Relaxed structures: BiSI

A uniaxial stress strained BiSI along [100]. Positive strain is tensile. The atoms and the rest of the lattice relaxed, so that the only stress is the imposed one.

BiSI (Pnma), relaxed in LDA (SIESTA):
{"group": "Pnma", "cell": {"a": 8.304, "b": 4.176, "c": 9.833}, "sites": [["Bi", "4c", 0.1505, 0.75, 0.1216], ["I", "4c", 0.0012, 0.25, 0.3361], ["S", "4c", 0.1609, 0.25, 0.9396]]}

BiSI (Pnma), -1.5% uniaxial strain along [100], relaxed in r2SCAN+D3(BJ) (VASP):
{"group": "Pnma", "cell": {"a": 8.475, "b": 4.178, "c": 10.449}, "sites": [["Bi", "4c", 0.1309, 0.75, 0.1222], ["I", "4c", 0.0089, 0.75, 0.6734], ["S", "4c", 0.1609, 0.25, 0.9531]]}

BiSI (Pnma), -1.5% uniaxial strain along [100], relaxed in rev-vdW-DF2 (VASP):
{"group": "Pnma", "cell": {"a": 8.415, "b": 4.185, "c": 10.376}, "sites": [["Bi", "4c", 0.1373, 0.75, 0.1215], ["I", "4c", 0.0079, 0.75, 0.6711], ["S", "4c", 0.1626, 0.25, 0.9492]]}

BiSI (Pnma), -1.5% uniaxial strain along [100], relaxed in r2SCAN+rVV10 (VASP):
{"group": "Pnma", "cell": {"a": 8.461, "b": 4.185, "c": 10.421}, "sites": [["Bi", "4c", 0.1326, 0.75, 0.1217], ["I", "4c", 0.0078, 0.75, 0.673], ["S", "4c", 0.1609, 0.25, 0.9521]]}

BiSI (Pnma), -1.5% uniaxial strain along [100], relaxed in LDA (SIESTA):
{"group": "Pnma", "cell": {"a": 8.179, "b": 4.196, "c": 9.851}, "sites": [["Bi", "4c", 0.1538, 0.75, 0.1201], ["I", "4c", 0.0029, 0.25, 0.3345], ["S", "4c", 0.1624, 0.25, 0.9396]]}

BiSI (Pnma), -3% uniaxial strain along [100], relaxed in r2SCAN+D3(BJ) (VASP):
{"group": "Pnma", "cell": {"a": 8.346, "b": 4.184, "c": 10.527}, "sites": [["Bi", "4c", 0.1334, 0.75, 0.1208], ["I", "4c", 0.008, 0.75, 0.6756], ["S", "4c", 0.1631, 0.25, 0.9536]]}

BiSI (Pnma), -3% uniaxial strain along [100], relaxed in rev-vdW-DF2 (VASP):
{"group": "Pnma", "cell": {"a": 8.287, "b": 4.193, "c": 10.447}, "sites": [["Bi", "4c", 0.1401, 0.75, 0.12], ["I", "4c", 0.0067, 0.75, 0.6733], ["S", "4c", 0.1648, 0.25, 0.9497]]}

BiSI (Pnma), -3% uniaxial strain along [100], relaxed in r2SCAN+rVV10 (VASP):
{"group": "Pnma", "cell": {"a": 8.332, "b": 4.191, "c": 10.496}, "sites": [["Bi", "4c", 0.1351, 0.75, 0.1203], ["I", "4c", 0.007, 0.75, 0.6751], ["S", "4c", 0.163, 0.25, 0.9526]]}

BiSI (Pnma), -3% uniaxial strain along [100], relaxed in LDA (SIESTA):
{"group": "Pnma", "cell": {"a": 8.055, "b": 4.218, "c": 9.875}, "sites": [["Bi", "4c", 0.1572, 0.75, 0.1183], ["I", "4c", 0.0046, 0.25, 0.3325], ["S", "4c", 0.1641, 0.25, 0.9397]]}

BiSI (Pnma), -4.5% uniaxial strain along [100], relaxed in r2SCAN+D3(BJ) (VASP):
{"group": "Pnma", "cell": {"a": 8.217, "b": 4.189, "c": 10.639}, "sites": [["Bi", "4c", 0.1354, 0.75, 0.1193], ["I", "4c", 0.0076, 0.75, 0.6784], ["S", "4c", 0.1657, 0.25, 0.9546]]}

BiSI (Pnma), -4.5% uniaxial strain along [100], relaxed in rev-vdW-DF2 (VASP):
{"group": "Pnma", "cell": {"a": 8.159, "b": 4.201, "c": 10.56}, "sites": [["Bi", "4c", 0.142, 0.75, 0.1185], ["I", "4c", 0.0061, 0.75, 0.6762], ["S", "4c", 0.1676, 0.25, 0.9507]]}

BiSI (Pnma), -4.5% uniaxial strain along [100], relaxed in r2SCAN+rVV10 (VASP):
{"group": "Pnma", "cell": {"a": 8.203, "b": 4.198, "c": 10.602}, "sites": [["Bi", "4c", 0.1373, 0.75, 0.1188], ["I", "4c", 0.0063, 0.75, 0.6779], ["S", "4c", 0.1655, 0.25, 0.9534]]}

BiSI (Pnma), -4.5% uniaxial strain along [100], relaxed in LDA (SIESTA) (doubtful: it relaxed to a cell whose proportions differ from the given one's by over 8%):
{"group": "Pnma", "cell": {"a": 7.93, "b": 4.243, "c": 9.909}, "sites": [["Bi", "4c", 0.1603, 0.75, 0.1166], ["I", "4c", 0.0063, 0.25, 0.3303], ["S", "4c", 0.166, 0.25, 0.9401]]}

BiSI (Pnma), -4.5% uniaxial strain along [100], other dimensions held, relaxed in r2SCAN+D3(BJ) (VASP):
{"group": "Pnma", "cell": {"a": 8.217, "b": 4.173, "c": 10.395}, "sites": [["Bi", "4c", 0.1396, 0.75, 0.1198], ["I", "4c", 0.0052, 0.75, 0.6741], ["S", "4c", 0.1637, 0.25, 0.9507]]}

BiSI (Pnma), -4.5% uniaxial strain along [100], other dimensions held, relaxed in rev-vdW-DF2 (VASP):
{"group": "Pnma", "cell": {"a": 8.159, "b": 4.179, "c": 10.318}, "sites": [["Bi", "4c", 0.1461, 0.75, 0.119], ["I", "4c", 0.0039, 0.75, 0.672], ["S", "4c", 0.1654, 0.25, 0.9467]]}

BiSI (Pnma), -4.5% uniaxial strain along [100], other dimensions held, relaxed in r2SCAN+rVV10 (VASP):
{"group": "Pnma", "cell": {"a": 8.203, "b": 4.177, "c": 10.375}, "sites": [["Bi", "4c", 0.141, 0.75, 0.1194], ["I", "4c", 0.0043, 0.75, 0.6737], ["S", "4c", 0.1638, 0.25, 0.9499]]}

BiSI (Pnma), -4.5% uniaxial strain along [100], other dimensions held, relaxed in LDA (SIESTA):
{"group": "Pnma", "cell": {"a": 7.93, "b": 4.179, "c": 9.83}, "sites": [["Bi", "4c", 0.1627, 0.75, 0.1166], ["I", "4c", 0.006, 0.25, 0.3324], ["S", "4c", 0.1649, 0.25, 0.9371]]}
